Hf6CN3 (Pm)

The starting structure is that of Hf3N2 (R-3m), with 1/4 of the N replaced by C in one ordered arrangement.

How was it computed?
The geometry is from r2SCAN (VASP, 520 eV cutoff) under symmetry constraints. Single-point runs followed with RPBE (GPAW). Values from PBEsol (VASP) and the machine-learned potential PET-OMAD-S follow a separate relaxation.

Computing times, on virtual CPUs of a shared server
Method | k-points | One run
r2SCAN (VASP) | 6×10×4 | not given
r2SCAN (GPAW) | 6×10×4 | 12 min on 8 CPUs
PBEsol (VASP) | 6×10×4 | not given
RPBE (GPAW) | 6×10×4 | 3.7 min on 8 CPUs
LAK (VASP) | 6×10×4 | not given
PET-OMAD-S | n/a | under 1 s on 1 CPU
One run is the wall time to compute the 10-atom cell from scratch, at fixed geometry with those k-points, plus any analysis of its bands, orbitals and charges, which differs between methods.

The density of states is a broadened average over interpolated bands, and can be 20% or more from the value at the Fermi level itself. The formation energy's elemental references include diamond-cubic C. The k-mesh alone can make changes of about 3% in the density of states, so its trend here is hardly resolved.

Where are the atoms?
The crystal is monoclinic, Pm (No. 6), with a = 5.577 Å, b = 3.221 Å, c = 7.998 Å, β = 103.4°. Its sites are C 1a (0.389, 0, 0.168); N 1a (0.613, 0, 0.831), 1b (0.109, 1/2, 0.833), 1b (0.889, 1/2, 0.165); Hf 1a (0.779, 0, 0.336), 1a (0.221, 0, 0.664), 1a (0.003, 0, 0.001), 1b (0.278, 1/2, 0.336), 1b (0.721, 1/2, 0.664), 1b (0.499, 1/2, 0.001).

What does the calculation predict?
Method | Formation energy (eV/atom) | Volume per atom (Å³) | Bulk modulus (GPa) | Density of states at E_F (states/eV per atom)
r2SCAN | −1.524 | 13.98 | n/a | 0.37
PBEsol | −1.463 | 13.76 | n/a | 0.52
PET-OMAD-S | −1.445 | 13.80 | 188 | n/a
RPBE | n/a | n/a | n/a | 0.46

It has no band gap in r2SCAN, and the states at the Fermi level are mainly Hf d.

What is known of its stability?
At 0 K, PET-OMAD-S finds no imaginary vibration in a supercell of 80 atoms.